Relaxed structures from a DFT study of interstitial Mg in AlN (P63mc)

They can include metastable forms and reference structures, such as a clean host or a free molecule. Learned potentials proposed many of the starting structures, and made any amorphous part.

A periodic cell (Al78MgN78, charge +2), relaxed in r2SCAN:
157
Lattice="10.8748 2.6908 4.9791 6.2141 5.3816 -9.9581 -1.5535 8.0724 9.9581" pbc="T T T"
Al 7.764 6.283 -7.452
N 7.766 6.281 -5.551
N 10.858 6.258 -5.566
N 4.676 6.278 -5.535
Al 4.676 4.482 -4.951
Al 7.77 4.49 -4.958
Al 12.414 7.117 -5
Al 9.317 7.166 -4.961
Al 6.229 7.18 -4.946
N 4.679 4.484 -3.051
N 7.774 4.482 -3.055
N 12.419 7.065 -3.103
N 9.329 7.175 -3.055
N 15.53 7.198 -3.052
N 7.776 9.869 -3.057
N 13.928 9.874 -3.094
N 6.225 7.175 -3.044
N 10.904 9.883 -3.048
Al 12.397 8.786 -2.6
Al 3.116 3.606 -2.475
Al 6.228 3.583 -2.46
Al 10.849 6.233 -2.464
Al 14.007 6.248 -2.476
Al 7.774 6.273 -2.455
Al 6.221 8.966 -2.452
Al 9.313 8.961 -2.463
Al 4.698 6.262 -2.415
Al 15.535 8.987 -2.45
Mg 12.677 10.907 -1.606
N 1.566 0.896 -0.58
N 3.13 3.588 -0.576
N 6.228 3.591 -0.555
N 10.884 6.298 -0.566
N 13.988 6.297 -0.582
N 9.326 8.967 -0.561
N 12.464 9.032 -0.645
N 4.674 11.663 -0.563
N 7.787 11.662 -0.587
N 10.943 11.66 -0.647
N 4.683 6.276 -0.524
N 7.778 6.279 -0.546
N 6.224 8.961 -0.55
N 13.954 11.643 -0.352
Al 3.115 1.792 0.013
Al 1.594 4.481 0.027
Al 4.672 4.479 0.032
Al 7.775 4.489 0.042
Al 10.885 4.487 0.01
Al 3.116 7.181 0.025
Al 9.323 7.172 0.038
Al 12.446 7.198 -0.001
Al 4.667 9.869 0.02
Al 7.765 9.875 0.016
Al 10.849 9.852 0.046
Al 6.228 12.561 0.018
Al 9.339 12.557 0
Al 6.231 7.175 0.054
Al 14.08 9.838 0.169
Al 12.452 12.653 0.163
N -0.015 1.804 1.91
N 3.106 1.791 1.912
N 1.571 4.478 1.92
N 4.663 4.479 1.933
N 10.881 4.489 1.904
N 3.108 7.178 1.925
N 12.444 7.207 1.89
N 4.663 9.879 1.918
N 7.771 9.88 1.909
N 10.898 9.881 1.914
N 9.336 12.546 1.894
N 6.217 12.566 1.914
N 15.556 12.564 1.946
N 7.771 4.496 1.972
N 6.23 7.175 1.98
N 9.328 7.183 1.959
N 14.006 9.837 2.014
N 12.416 12.579 2.005
Al 3.11 3.578 2.513
Al 6.202 3.575 2.499
Al 9.345 3.582 2.495
Al 1.55 6.275 2.496
Al 4.646 6.272 2.493
Al 7.783 6.285 2.543
Al 10.914 6.276 2.47
Al 3.114 8.976 2.497
Al 6.216 8.998 2.497
Al 9.326 9.005 2.485
Al 12.434 8.97 2.547
Al 4.665 11.673 2.508
Al 7.769 11.672 2.502
Al 10.871 11.669 2.543
Al 14 11.666 2.522
Al 9.314 14.34 2.494
Al 12.433 14.375 2.542
N -0.013 3.588 4.404
N 3.098 3.582 4.418
N 6.188 3.556 4.411
N 9.346 3.578 4.396
N 1.528 6.271 4.392
N 4.619 6.272 4.407
N 10.941 6.266 4.359
N 3.105 8.99 4.396
N 6.212 8.992 4.398
N 9.338 9.027 4.368
N 12.428 8.968 4.433
N 4.666 11.667 4.408
N 7.765 11.664 4.402
N 10.876 11.673 4.425
N 13.992 11.661 4.42
N 12.445 14.36 4.424
N 7.796 6.292 4.572
Al 7.766 4.372 4.918
Al 3.048 7.201 4.943
Al 6.117 7.225 4.914
Al 9.488 7.267 4.871
Al 1.54 4.484 4.996
Al 4.64 4.475 4.978
Al 10.898 4.484 4.988
Al 1.547 9.881 4.99
Al 4.653 9.885 4.996
Al 7.771 9.881 4.992
Al 10.89 9.894 5.013
Al 9.312 12.548 5.007
Al 12.441 12.558 4.997
Al 14.004 15.241 5.009
Al 7.892 6.348 6.596
N 3.01 7.23 6.843
N 9.435 7.237 6.778
N 6.194 7.121 6.862
N -0.023 7.185 6.887
N 7.764 9.841 6.893
N 1.544 9.893 6.888
N 4.671 9.851 6.9
N 10.878 9.874 6.9
N 9.309 12.531 6.904
N 12.436 12.548 6.894
Al 4.483 6.344 7.354
Al 1.503 6.283 7.477
Al 10.897 6.28 7.49
Al 0.003 8.975 7.478
Al 3.086 9.01 7.48
Al 6.221 8.955 7.502
Al 9.333 8.981 7.487
Al 7.76 11.643 7.495
Al 10.881 11.66 7.486
N 3.12 8.965 9.376
N 6.217 8.982 9.396
N 9.312 8.956 9.377
N 7.769 11.666 9.398
N 10.878 11.664 9.383
Al 9.31 7.168 9.996
Al 4.661 9.875 9.981
Al 7.778 9.874 9.98
Al 10.858 9.866 9.968
N 4.661 9.861 11.882
N 7.767 9.866 11.877
Al 9.319 8.971 12.476

A periodic cell (Al32MgN32), relaxed in r2SCAN:
65
Lattice="7.7677 2.6908 -4.9791 -1.5535 8.0724 -4.9791 7.7677 2.6908 4.9791" pbc="T T T"
N 4.682 9.866 -8.071
N 7.751 9.901 -8.073
Al 6.253 8.931 -7.485
N 3.117 9.009 -5.669
N 4.641 6.277 -5.587
N 6.226 8.971 -5.59
N 9.313 8.962 -5.612
N 10.893 11.63 -5.596
N 7.701 6.305 -5.549
Al 7.8 4.51 -5.068
Al 10.879 9.822 -5.056
Al 3.095 7.177 -5.019
Al 6.183 7.186 -4.982
Al 9.287 7.166 -5.015
Al 4.713 9.847 -4.973
Al 7.77 9.883 -4.987
Al 12.442 12.538 -5.011
N 1.425 4.671 -3.256
N 7.909 4.553 -3.166
N 10.904 9.732 -3.168
N 4.774 4.461 -3.104
N 10.91 4.471 -3.087
N 12.394 7.139 -3.081
N 3.115 7.173 -3.121
N 6.203 7.199 -3.094
N 9.315 7.192 -3.119
N 4.647 9.825 -3.101
N 13.981 9.828 -3.093
N 7.76 9.939 -3.1
Al 6.432 3.677 -2.704
Al 10.946 11.438 -2.651
Al 9.289 8.988 -2.551
Al 2.403 3.358 -2.478
Al 9.368 3.593 -2.504
Al 4.672 6.237 -2.529
Al 1.537 6.324 -2.534
Al 7.766 6.318 -2.547
Al 10.846 6.274 -2.511
Al 3.127 8.937 -2.506
Al 12.46 8.913 -2.496
Al 6.233 8.988 -2.508
Mg 4.574 2.808 -1.809
N 6.17 3.556 -0.731
N 7.754 6.265 -0.662
N 9.321 9.005 -0.675
N 1.542 0.843 -0.582
N 3.13 3.566 -0.607
N 9.326 3.6 -0.617
N 4.674 6.275 -0.629
N 10.863 6.275 -0.622
N 13.982 6.264 -0.595
N 6.219 8.953 -0.607
Al 7.727 4.467 -0.079
Al 9.299 7.21 -0.101
Al 3.042 1.735 0.028
Al 10.903 4.484 -0.031
Al 4.671 4.55 0.042
Al 6.225 7.164 -0.016
Al 12.409 7.164 0.013
Al 7.763 9.844 -0.02
N 7.551 4.373 1.745
N 11.057 4.439 1.845
Al 6.142 3.524 2.479
Al 9.245 3.776 2.481
Al 7.809 6.145 2.467

A periodic cell (Al32MgN32), relaxed in r2SCAN:
65
Lattice="7.7677 2.6908 -4.9791 -1.5535 8.0724 -4.9791 7.7677 2.6908 4.9791" pbc="T T T"
N 4.683 9.869 -7.983
N 7.718 9.833 -7.939
Al 6.197 8.928 -7.415
Mg 2.989 6.853 -5.836
N 4.816 6.162 -5.673
N 7.793 6.263 -5.601
N 3.099 9.03 -5.56
N 6.192 8.923 -5.537
N 9.318 8.945 -5.495
N 10.915 11.719 -5.303
Al 7.771 4.478 -4.984
Al 6.221 7.131 -4.975
Al 9.329 7.135 -5.037
Al 10.912 9.844 -4.989
Al 7.737 9.86 -5.033
Al 0.188 7.13 -4.947
Al 4.676 9.845 -4.943
Al 12.532 12.577 -4.86
Al 2.341 8.101 -4.001
N 9.37 7.012 -3.197
N 7.736 9.893 -3.173
N 10.992 4.361 -3.109
N 1.581 4.512 -3.119
N 4.695 4.513 -3.078
N 7.788 4.461 -3.087
N 12.465 7.097 -3.102
N 6.261 7.169 -3.061
N 14.033 9.865 -3.1
N 10.887 9.811 -3.011
N 4.718 9.874 -3.027
Al 9.21 8.832 -2.748
N 3.197 7.321 -2.586
Al 12.549 8.89 -2.573
Al 3.133 3.636 -2.536
Al 6.241 3.586 -2.461
Al 9.312 3.558 -2.474
Al 7.804 6.248 -2.479
Al 10.916 6.225 -2.516
Al 10.883 11.682 -2.525
Al 1.559 6.274 -2.442
Al 4.729 6.294 -2.414
Al 6.282 8.964 -2.438
Al 3.304 9.116 -2.122
N 8.996 8.639 -0.971
N 3.14 3.655 -0.657
N 1.529 0.906 -0.622
N 6.239 3.551 -0.575
N 9.35 3.592 -0.59
N 7.754 6.174 -0.592
N 10.899 6.241 -0.605
N 14.009 6.24 -0.568
N 4.726 6.251 -0.507
N 6.242 8.981 -0.543
Al 3.042 1.901 -0.197
Al 9.287 7.109 -0.063
Al 7.772 4.44 0.012
Al 4.708 4.46 -0.001
Al 6.279 7.182 -0.001
Al 12.469 7.157 -0.008
Al 10.856 4.492 0.077
N 7.784 4.489 1.897
N 10.857 4.507 1.958
Al 6.268 3.588 2.516
Al 9.307 3.562 2.479
Al 7.801 6.279 2.471

A periodic cell (Al32MgN32, charge +2), relaxed in HSE06:
65
Lattice="7.7677 2.6908 -4.9791 -1.5535 8.0724 -4.9791 7.7677 2.6908 4.9791" pbc="T T T"
N 4.678 9.886 -8.094
N 7.742 9.882 -8.094
Al 3.111 8.966 -7.456
Al 6.207 8.886 -7.373
N 4.708 6.263 -5.558
N 7.766 6.415 -5.615
N 3.107 8.965 -5.557
N 9.301 8.982 -5.571
N 10.754 11.594 -5.616
N 6.197 8.994 -5.518
Al 7.768 4.706 -5.129
Al 12.235 12.447 -5.131
Al 4.674 4.476 -4.956
Al 3.167 7.162 -4.984
Al 9.341 7.207 -4.978
Al 10.857 9.835 -4.977
Al 6.202 7.21 -4.938
Al 4.639 9.876 -4.934
Al 7.765 9.869 -4.94
Mg 7.768 2.693 -4.066
N 1.556 4.499 -3.095
N 4.64 4.497 -3.062
N 7.76 4.463 -3.115
N 10.874 4.493 -3.083
N 3.097 7.167 -3.095
N 9.327 7.151 -3.086
N 12.434 7.172 -3.053
N 10.899 9.874 -3.085
N 13.975 9.863 -3.083
N 6.216 7.176 -3.047
N 4.653 9.86 -3.027
N 7.783 9.858 -3.033
Al 3.093 3.596 -2.476
Al 1.553 6.28 -2.492
Al 4.647 6.287 -2.475
Al 7.772 6.28 -2.476
Al 10.889 6.276 -2.479
Al 3.077 8.947 -2.532
Al 9.367 8.943 -2.537
Al 6.22 8.97 -2.476
Al 12.439 8.958 -2.479
Al 6.129 3.638 -2.391
Al 9.39 3.637 -2.395
N 3.098 3.585 -0.58
N 10.911 6.246 -0.579
N 4.658 6.289 -0.58
N 7.77 6.282 -0.578
N 9.45 8.896 -0.647
N 1.504 0.863 -0.542
N 6.199 3.597 -0.535
N 9.291 3.592 -0.54
N 14.04 6.245 -0.537
N 6.218 9.032 -0.54
Al 7.969 9.751 -0.152
Al 3.099 1.794 0.006
Al 4.639 4.498 0.031
Al 7.748 4.499 0.045
Al 10.838 4.479 0.041
Al 9.362 7.131 -0.005
Al 6.209 7.184 0.006
N 10.877 4.483 1.933
N 7.768 4.495 1.952
Al 7.774 6.316 2.447
Al 6.214 3.588 2.505
Al 9.324 3.584 2.502

A periodic cell (Al32MgN32), relaxed in HSE06:
65
Lattice="7.7677 2.6908 -4.9791 -1.5535 8.0724 -4.9791 7.7677 2.6908 4.9791" pbc="T T T"
N 4.999 10.073 -8.458
N 7.83 9.895 -8.051
Al 6.225 9.023 -7.493
Mg 1.978 8.363 -6.446
N 7.764 6.301 -5.589
N 6.195 8.993 -5.585
N 10.894 11.71 -5.581
N 4.649 6.309 -5.549
N 9.285 8.986 -5.523
Al 12.52 12.635 -5.299
Al 4.471 9.793 -5.217
Al 10.87 9.903 -5.061
Al 4.687 4.507 -4.981
Al 7.757 4.507 -5.006
Al -0.028 7.187 -4.959
Al 6.21 7.205 -5.001
Al 9.3 7.195 -4.994
Al 7.724 9.891 -4.985
Al 3.157 7.047 -4.71
N 2.892 8.877 -4.748
N 1.553 4.49 -3.067
N 4.674 4.471 -3.084
N 7.775 4.533 -3.102
N 6.213 7.181 -3.11
N 9.304 7.171 -3.099
N 12.376 7.249 -3.081
N 4.692 9.923 -3.058
N 7.784 9.916 -3.089
N 10.828 9.948 -3.125
N 13.963 9.92 -3.092
Al 11.259 11.914 -2.968
N 10.761 4.598 -2.859
N 3.136 7.052 -2.873
Al 3.086 8.98 -2.711
Al 9.305 8.918 -2.619
Al 6.216 8.988 -2.57
Al -0.029 3.64 -2.503
Al 3.129 3.555 -2.486
Al 6.235 3.59 -2.523
Al 7.757 6.298 -2.5
Al 12.387 9.059 -2.482
Al 9.269 3.605 -2.435
Al 4.721 6.239 -2.425
Al 1.542 6.255 -2.418
Al 10.86 6.37 -2.408
N 13.987 6.389 -0.706
N 6.296 8.951 -0.7
N 1.606 0.931 -0.645
N 3.091 3.607 -0.57
N 6.19 3.61 -0.614
N 9.274 3.603 -0.559
N 4.684 6.289 -0.552
N 7.777 6.316 -0.606
N 9.358 9.048 -0.639
N 10.87 6.348 -0.538
Al 10.861 4.509 -0.078
Al 4.653 4.507 0.008
Al 7.721 4.518 -0.036
Al 6.221 7.209 -0.013
Al 9.31 7.215 0.013
Al 2.99 1.946 0.283
N 7.702 4.57 1.845
N 10.871 4.453 1.854
Al 9.201 3.668 2.348
Al 6.172 3.639 2.403

A periodic cell (Al32MgN32, charge +1, net moment 1 μB), relaxed in HSE06:
65
Lattice="7.7677 2.6908 -4.9791 -1.5535 8.0724 -4.9791 7.7677 2.6908 4.9791" pbc="T T T"
N 4.698 9.879 -8.038
N 7.71 9.939 -8.009
Al 6.222 8.756 -7.642
Mg 6.261 10.771 -6.618
N 4.67 6.301 -5.589
N 7.769 6.274 -5.559
N 3.126 8.945 -5.615
N 6.229 8.988 -5.625
N 9.344 8.972 -5.586
N 10.87 11.662 -5.562
Al 7.748 4.472 -4.991
Al 3.107 7.173 -4.984
Al 6.226 7.172 -4.966
Al 9.338 7.183 -5
Al 10.888 9.857 -4.988
Al 12.425 12.561 -4.988
Al 0.002 7.204 -4.948
Al 4.606 9.808 -4.913
Al 7.851 9.81 -4.891
N 7.677 4.39 -3.085
N 1.496 4.514 -3.077
N 4.534 4.548 -3.145
N 12.414 7.143 -3.085
N 3.103 7.186 -3.088
N 6.252 7.154 -3.065
N 9.33 7.251 -3.132
N 13.973 9.732 -3.138
N 4.723 9.844 -3.053
N 10.889 9.871 -3.094
N 7.785 9.866 -3.035
Al 5.996 3.67 -2.642
Al 9.504 3.944 -2.571
Al 0.003 3.559 -2.467
Al 3.04 3.609 -2.519
Al 7.879 6.217 -2.478
Al 10.803 6.247 -2.489
Al 1.531 6.32 -2.493
Al 4.653 6.308 -2.507
Al 6.259 8.938 -2.453
Al 12.403 8.922 -2.504
Al 3.172 8.953 -2.482
Al 9.344 8.982 -2.471
Al 10.884 11.65 -2.512
N 1.558 0.912 -0.574
N 3.116 3.594 -0.636
N 6.243 3.559 -0.639
N 9.29 3.555 -0.577
N 4.659 6.255 -0.615
N 7.769 6.289 -0.579
N 10.865 6.292 -0.576
N 13.957 6.276 -0.583
N 9.315 8.984 -0.57
N 6.219 8.961 -0.543
Al 3.152 1.802 -0.086
Al 6.206 7.138 -0.055
Al 12.394 7.203 -0.058
Al 4.653 4.469 -0.001
Al 10.863 4.499 -0.005
Al 9.312 7.191 0.003
Al 7.77 4.566 0.084
N 3.324 1.814 1.764
N 7.767 4.466 1.938
N 10.871 4.491 1.896
Al 6.196 3.571 2.499
Al 9.329 3.582 2.509

A periodic cell (Al32MgN32, charge +2), relaxed in DD-RSH-CAM:
65
Lattice="7.7677 2.6908 -4.9791 -1.5535 8.0724 -4.9791 7.7677 2.6908 4.9791" pbc="T T T"
N 4.681 9.887 -8.094
N 7.74 9.883 -8.093
Al 3.111 8.966 -7.457
Al 6.208 8.884 -7.374
N 4.706 6.264 -5.557
N 7.766 6.407 -5.613
N 3.107 8.965 -5.558
N 9.303 8.98 -5.571
N 10.76 11.598 -5.614
N 6.198 8.991 -5.519
Al 7.768 4.7 -5.127
Al 12.24 12.45 -5.129
Al 4.672 4.477 -4.954
Al 3.164 7.162 -4.983
Al 9.339 7.206 -4.978
Al 10.857 9.837 -4.977
Al 6.202 7.207 -4.94
Al 4.641 9.876 -4.937
Al 7.765 9.869 -4.942
Mg 7.768 2.693 -4.065
N 1.555 4.499 -3.094
N 4.639 4.497 -3.061
N 7.76 4.461 -3.114
N 10.875 4.493 -3.082
N 3.097 7.168 -3.094
N 9.327 7.153 -3.086
N 12.433 7.172 -3.053
N 10.898 9.873 -3.085
N 13.976 9.862 -3.081
N 6.215 7.175 -3.048
N 4.653 9.86 -3.03
N 7.783 9.858 -3.035
Al 3.092 3.596 -2.475
Al 1.552 6.28 -2.492
Al 4.646 6.287 -2.474
Al 7.772 6.279 -2.477
Al 10.889 6.276 -2.479
Al 3.078 8.947 -2.53
Al 9.366 8.944 -2.534
Al 6.22 8.97 -2.477
Al 12.438 8.958 -2.478
Al 6.128 3.638 -2.392
Al 9.391 3.637 -2.396
N 3.098 3.585 -0.58
N 10.909 6.247 -0.579
N 4.657 6.289 -0.579
N 7.771 6.282 -0.578
N 9.443 8.9 -0.645
N 1.505 0.863 -0.544
N 6.199 3.597 -0.537
N 9.294 3.592 -0.542
N 14.039 6.246 -0.538
N 6.218 9.031 -0.542
Al 7.964 9.754 -0.15
Al 3.1 1.795 0.008
Al 4.64 4.498 0.031
Al 7.75 4.498 0.042
Al 10.841 4.48 0.04
Al 9.361 7.134 -0.004
Al 6.209 7.183 0.008
N 7.768 4.495 1.949
N 10.877 4.484 1.931
Al 7.773 6.314 2.449
Al 6.214 3.588 2.503
Al 9.324 3.584 2.5

A periodic cell (Al32MgN32), relaxed in DD-RSH-CAM:
65
Lattice="7.7677 2.6908 -4.9791 -1.5535 8.0724 -4.9791 7.7677 2.6908 4.9791" pbc="T T T"
N 4.99 10.069 -8.448
N 7.829 9.896 -8.051
Al 6.227 9.02 -7.496
Mg 1.978 8.362 -6.444
N 7.765 6.301 -5.589
N 6.198 8.992 -5.587
N 10.893 11.709 -5.579
N 4.65 6.309 -5.547
N 9.286 8.985 -5.526
Al 12.518 12.634 -5.288
Al 4.478 9.797 -5.206
Al 10.869 9.902 -5.061
Al 4.686 4.506 -4.982
Al 7.757 4.508 -5.005
Al -0.028 7.187 -4.959
Al 6.21 7.205 -5
Al 9.3 7.196 -4.994
Al 7.725 9.891 -4.987
N 2.897 8.88 -4.753
Al 3.157 7.053 -4.715
N 1.551 4.492 -3.068
N 4.672 4.473 -3.084
N 7.776 4.535 -3.102
N 6.213 7.182 -3.109
N 9.304 7.175 -3.099
N 12.379 7.245 -3.081
N 7.783 9.915 -3.092
N 10.829 9.943 -3.125
N 13.963 9.918 -3.093
N 4.692 9.923 -3.047
Al 11.252 11.909 -2.973
N 10.762 4.599 -2.866
N 3.135 7.053 -2.881
Al 3.085 8.98 -2.716
Al 9.304 8.92 -2.618
Al 6.216 8.988 -2.564
Al -0.028 3.637 -2.503
Al 3.128 3.558 -2.485
Al 6.235 3.594 -2.525
Al 7.758 6.3 -2.501
Al 12.389 9.055 -2.482
Al 9.271 3.608 -2.437
Al 4.717 6.242 -2.427
Al 1.544 6.258 -2.42
Al 10.859 6.368 -2.411
N 13.987 6.386 -0.702
N 6.293 8.953 -0.695
N 1.607 0.93 -0.643
N 3.09 3.608 -0.568
N 6.191 3.613 -0.616
N 9.274 3.603 -0.562
N 4.684 6.289 -0.555
N 7.776 6.315 -0.607
N 9.358 9.049 -0.638
N 10.87 6.347 -0.542
Al 10.859 4.509 -0.078
Al 4.653 4.508 0.009
Al 7.722 4.517 -0.034
Al 6.22 7.208 -0.014
Al 9.311 7.213 0.012
Al 2.995 1.944 0.279
N 7.705 4.567 1.847
N 10.868 4.456 1.855
Al 9.203 3.665 2.349
Al 6.174 3.639 2.41

A periodic cell (Al32MgN32, charge +1, net moment 1 μB), relaxed in DD-RSH-CAM:
65
Lattice="7.7677 2.6908 -4.9791 -1.5535 8.0724 -4.9791 7.7677 2.6908 4.9791" pbc="T T T"
N 4.697 9.879 -8.038
N 7.709 9.935 -8.01
Al 6.22 8.759 -7.64
Mg 6.262 10.77 -6.616
N 4.669 6.3 -5.589
N 7.769 6.275 -5.56
N 3.125 8.946 -5.613
N 6.228 8.99 -5.624
N 9.343 8.972 -5.584
N 10.87 11.661 -5.564
Al 7.748 4.472 -4.991
Al 3.106 7.173 -4.984
Al 6.225 7.171 -4.967
Al 9.338 7.183 -4.999
Al 10.888 9.857 -4.987
Al 12.424 12.561 -4.99
Al 0.001 7.202 -4.95
Al 4.606 9.809 -4.914
Al 7.851 9.811 -4.891
N 7.679 4.391 -3.085
N 1.499 4.512 -3.077
N 4.539 4.545 -3.142
N 12.415 7.145 -3.086
N 3.103 7.185 -3.087
N 6.249 7.155 -3.067
N 9.33 7.249 -3.13
N 13.973 9.737 -3.136
N 4.72 9.845 -3.055
N 10.89 9.871 -3.094
N 7.785 9.866 -3.036
Al 6.001 3.669 -2.642
Al 9.501 3.94 -2.571
Al 0.003 3.56 -2.469
Al 3.044 3.608 -2.518
Al 7.877 6.219 -2.476
Al 10.805 6.248 -2.489
Al 1.531 6.318 -2.491
Al 4.652 6.307 -2.507
Al 6.257 8.94 -2.456
Al 12.404 8.923 -2.504
Al 3.169 8.953 -2.485
Al 9.343 8.982 -2.472
Al 10.883 11.65 -2.51
N 1.558 0.911 -0.575
N 3.116 3.593 -0.635
N 6.245 3.558 -0.64
N 9.289 3.555 -0.578
N 4.659 6.256 -0.615
N 7.768 6.29 -0.577
N 10.866 6.292 -0.576
N 13.958 6.276 -0.584
N 9.315 8.983 -0.571
N 6.218 8.962 -0.546
Al 3.152 1.801 -0.083
Al 6.206 7.139 -0.053
Al 12.395 7.202 -0.055
Al 4.653 4.47 -0.002
Al 10.863 4.499 -0.005
Al 9.312 7.191 0.003
Al 7.771 4.566 0.083
N 3.318 1.813 1.767
N 7.767 4.468 1.936
N 10.871 4.49 1.895
Al 6.197 3.573 2.498
Al 9.328 3.582 2.508
